Relaxed structures: CdZn4Se5

In CdZn4Se5, every Se atom was replaced by S or Te. Each began in the structure of CdZn4Se5, and the atoms and the lattice relaxed within its symmetry.

CdZn4Se5 (R3m), relaxed in vdW-DF-cx (VASP):
{"group": "R3m", "cell": {"a": 4.057, "c": 50.088}, "sites": [["Cd", "3a", 0, 0, 0.0002], ["Se", "3a", 0, 0, 0.0527], ["Se", "3a", 0, 0, 0.2469], ["Se", "3a", 0, 0, 0.4508], ["Se", "3a", 0, 0, 0.6446], ["Se", "3a", 0, 0, 0.8488], ["Zn", "3a", 0, 0, 0.198], ["Zn", "3a", 0, 0, 0.4018], ["Zn", "3a", 0, 0, 0.5959], ["Zn", "3a", 0, 0, 0.7999]]}

CdZn4Se5 (R3m), relaxed in r2SCAN+SOC (our DFT code):
{"group": "R3m", "cell": {"a": 4.061, "c": 50.136}, "sites": [["Cd", "3a", 0, 0, 0.0001], ["Se", "3a", 0, 0, 0.0527], ["Se", "3a", 0, 0, 0.2469], ["Se", "3a", 0, 0, 0.4508], ["Se", "3a", 0, 0, 0.6446], ["Se", "3a", 0, 0, 0.8488], ["Zn", "3a", 0, 0, 0.198], ["Zn", "3a", 0, 0, 0.4019], ["Zn", "3a", 0, 0, 0.5959], ["Zn", "3a", 0, 0, 0.7999]]}

CdZn4Se5 (R3m), relaxed in HISS (our DFT code):
{"group": "R3m", "cell": {"a": 4.058, "c": 50.04}, "sites": [["Cd", "3a", 0, 0, 0.0001], ["Se", "3a", 0, 0, 0.1511], ["Se", "3a", 0, 0, 0.3551], ["Se", "3a", 0, 0, 0.5493], ["Se", "3a", 0, 0, 0.753], ["Se", "3a", 0, 0, 0.9475], ["Zn", "3a", 0, 0, 0.2001], ["Zn", "3a", 0, 0, 0.4039], ["Zn", "3a", 0, 0, 0.5983], ["Zn", "3a", 0, 0, 0.802]]}

CdZn4Se5 (R3m), relaxed in LDA (CP2K):
{"group": "R3m", "cell": {"a": 4.005, "c": 49.427}, "sites": [["Cd", "3a", 0, 0, 0.9998], ["Se", "3a", 0, 0, 0.1512], ["Se", "3a", 0, 0, 0.3554], ["Se", "3a", 0, 0, 0.5492], ["Se", "3a", 0, 0, 0.7531], ["Se", "3a", 0, 0, 0.9473], ["Zn", "3a", 0, 0, 0.2001], ["Zn", "3a", 0, 0, 0.4041], ["Zn", "3a", 0, 0, 0.5982], ["Zn", "3a", 0, 0, 0.8021]]}

CdZn4S5 (R3m), relaxed in r2SCAN+SOC (our DFT code):
{"group": "R3m", "cell": {"a": 3.867, "c": 47.819}, "sites": [["Cd", "3a", 0, 0, 0.0002], ["S", "3a", 0, 0, 0.053], ["S", "3a", 0, 0, 0.2466], ["S", "3a", 0, 0, 0.451], ["S", "3a", 0, 0, 0.6442], ["S", "3a", 0, 0, 0.8488], ["Zn", "3a", 0, 0, 0.1979], ["Zn", "3a", 0, 0, 0.4022], ["Zn", "3a", 0, 0, 0.5956], ["Zn", "3a", 0, 0, 0.8001]]}

CdZn4S5 (R3m), relaxed in HISS (our DFT code):
{"group": "R3m", "cell": {"a": 3.867, "c": 47.737}, "sites": [["Cd", "3a", 0, 0, 0], ["S", "3a", 0, 0, 0.1512], ["S", "3a", 0, 0, 0.3555], ["S", "3a", 0, 0, 0.5491], ["S", "3a", 0, 0, 0.7532], ["S", "3a", 0, 0, 0.9472], ["Zn", "3a", 0, 0, 0.2], ["Zn", "3a", 0, 0, 0.4042], ["Zn", "3a", 0, 0, 0.598], ["Zn", "3a", 0, 0, 0.802]]}

CdZn4S5 (R3m), relaxed in LDA (CP2K):
{"group": "R3m", "cell": {"a": 3.808, "c": 47.146}, "sites": [["Cd", "3a", 0, 0, 0.9996], ["S", "3a", 0, 0, 0.1512], ["S", "3a", 0, 0, 0.356], ["S", "3a", 0, 0, 0.5489], ["S", "3a", 0, 0, 0.7534], ["S", "3a", 0, 0, 0.9467], ["Zn", "3a", 0, 0, 0.1999], ["Zn", "3a", 0, 0, 0.4046], ["Zn", "3a", 0, 0, 0.5977], ["Zn", "3a", 0, 0, 0.8022]]}

CdZn4Te5 (R3m), relaxed in HSE06 (our DFT code):
{"group": "R3m", "cell": {"a": 4.399, "c": 54.119}, "sites": [["Cd", "3a", 0, 0, 0.9998], ["Te", "3a", 0, 0, 0.052], ["Te", "3a", 0, 0, 0.2473], ["Te", "3a", 0, 0, 0.4505], ["Te", "3a", 0, 0, 0.6456], ["Te", "3a", 0, 0, 0.8489], ["Zn", "3a", 0, 0, 0.1981], ["Zn", "3a", 0, 0, 0.4013], ["Zn", "3a", 0, 0, 0.5965], ["Zn", "3a", 0, 0, 0.7997]]}

CdZn4Te5 (R3m), relaxed in vdW-DF-cx (VASP):
{"group": "R3m", "cell": {"a": 4.362, "c": 53.692}, "sites": [["Cd", "3a", 0, 0, 0], ["Te", "3a", 0, 0, 0.1511], ["Te", "3a", 0, 0, 0.3547], ["Te", "3a", 0, 0, 0.5495], ["Te", "3a", 0, 0, 0.7528], ["Te", "3a", 0, 0, 0.9478], ["Zn", "3a", 0, 0, 0.2003], ["Zn", "3a", 0, 0, 0.4037], ["Zn", "3a", 0, 0, 0.5986], ["Zn", "3a", 0, 0, 0.8019]]}

CdZn4Te5 (R3m), relaxed in r2SCAN+SOC (our DFT code):
{"group": "R3m", "cell": {"a": 4.38, "c": 53.928}, "sites": [["Cd", "3a", 0, 0, 0.9999], ["Te", "3a", 0, 0, 0.0522], ["Te", "3a", 0, 0, 0.2472], ["Te", "3a", 0, 0, 0.4506], ["Te", "3a", 0, 0, 0.6453], ["Te", "3a", 0, 0, 0.8489], ["Zn", "3a", 0, 0, 0.1981], ["Zn", "3a", 0, 0, 0.4014], ["Zn", "3a", 0, 0, 0.5963], ["Zn", "3a", 0, 0, 0.7998]]}

CdZn4Te5 (R3m), relaxed in HISS (our DFT code):
{"group": "R3m", "cell": {"a": 4.372, "c": 53.813}, "sites": [["Cd", "3a", 0, 0, 0.0002], ["Te", "3a", 0, 0, 0.1511], ["Te", "3a", 0, 0, 0.3545], ["Te", "3a", 0, 0, 0.5495], ["Te", "3a", 0, 0, 0.7527], ["Te", "3a", 0, 0, 0.948], ["Zn", "3a", 0, 0, 0.2003], ["Zn", "3a", 0, 0, 0.4035], ["Zn", "3a", 0, 0, 0.5987], ["Zn", "3a", 0, 0, 0.8019]]}

CdZn4Te5 (R3m), relaxed in LDA (CP2K):
{"group": "R3m", "cell": {"a": 4.315, "c": 53.093}, "sites": [["Cd", "3a", 0, 0, 0], ["Te", "3a", 0, 0, 0.1511], ["Te", "3a", 0, 0, 0.3547], ["Te", "3a", 0, 0, 0.5494], ["Te", "3a", 0, 0, 0.7528], ["Te", "3a", 0, 0, 0.9477], ["Zn", "3a", 0, 0, 0.2003], ["Zn", "3a", 0, 0, 0.4038], ["Zn", "3a", 0, 0, 0.5986], ["Zn", "3a", 0, 0, 0.8019]]}

CdZn4S5 (R3m), held on the lattice of CdZn4Se5, relaxed in HSE06 (our DFT code):
{"group": "R3m", "cell": {"a": 4.086, "c": 50.347}, "sites": [["Cd", "3a", 0, 0, 0.0009], ["S", "3a", 0, 0, 0.1512], ["S", "3a", 0, 0, 0.355], ["S", "3a", 0, 0, 0.5493], ["S", "3a", 0, 0, 0.753], ["S", "3a", 0, 0, 0.9476], ["Zn", "3a", 0, 0, 0.1999], ["Zn", "3a", 0, 0, 0.4037], ["Zn", "3a", 0, 0, 0.5981], ["Zn", "3a", 0, 0, 0.8018]]}

CdZn4S5 (R3m), held on the lattice of CdZn4Se5, relaxed in r2SCAN (our DFT code):
{"group": "R3m", "cell": {"a": 4.062, "c": 50.138}, "sites": [["Cd", "3a", 0, 0, 0.9993], ["S", "3a", 0, 0, 0.0527], ["S", "3a", 0, 0, 0.2468], ["S", "3a", 0, 0, 0.4508], ["S", "3a", 0, 0, 0.6446], ["S", "3a", 0, 0, 0.8488], ["Zn", "3a", 0, 0, 0.1982], ["Zn", "3a", 0, 0, 0.4022], ["Zn", "3a", 0, 0, 0.5961], ["Zn", "3a", 0, 0, 0.8002]]}

CdZn4S5 (R3m), held on the lattice of CdZn4Se5, relaxed in r2SCAN+SOC (our DFT code):
{"group": "R3m", "cell": {"a": 4.061, "c": 50.135}, "sites": [["Cd", "3a", 0, 0, 0.9993], ["S", "3a", 0, 0, 0.0527], ["S", "3a", 0, 0, 0.2468], ["S", "3a", 0, 0, 0.4508], ["S", "3a", 0, 0, 0.6446], ["S", "3a", 0, 0, 0.8488], ["Zn", "3a", 0, 0, 0.1982], ["Zn", "3a", 0, 0, 0.4022], ["Zn", "3a", 0, 0, 0.5961], ["Zn", "3a", 0, 0, 0.8002]]}

CdZn4S5 (R3m), held on the lattice of CdZn4Se5, relaxed in HISS (our DFT code):
{"group": "R3m", "cell": {"a": 4.058, "c": 50.039}, "sites": [["Cd", "3a", 0, 0, 0.9992], ["S", "3a", 0, 0, 0.0524], ["S", "3a", 0, 0, 0.247], ["S", "3a", 0, 0, 0.4507], ["S", "3a", 0, 0, 0.645], ["S", "3a", 0, 0, 0.8488], ["Zn", "3a", 0, 0, 0.1982], ["Zn", "3a", 0, 0, 0.402], ["Zn", "3a", 0, 0, 0.5963], ["Zn", "3a", 0, 0, 0.8001]]}

CdZn4S5 (R3m), held on the lattice of CdZn4Se5, relaxed in LDA (CP2K):
{"group": "R3m", "cell": {"a": 4.005, "c": 49.428}, "sites": [["Cd", "3a", 0, 0, 0.9994], ["S", "3a", 0, 0, 0.053], ["S", "3a", 0, 0, 0.2467], ["S", "3a", 0, 0, 0.4509], ["S", "3a", 0, 0, 0.6444], ["S", "3a", 0, 0, 0.8488], ["Zn", "3a", 0, 0, 0.1981], ["Zn", "3a", 0, 0, 0.4022], ["Zn", "3a", 0, 0, 0.5959], ["Zn", "3a", 0, 0, 0.8002]]}
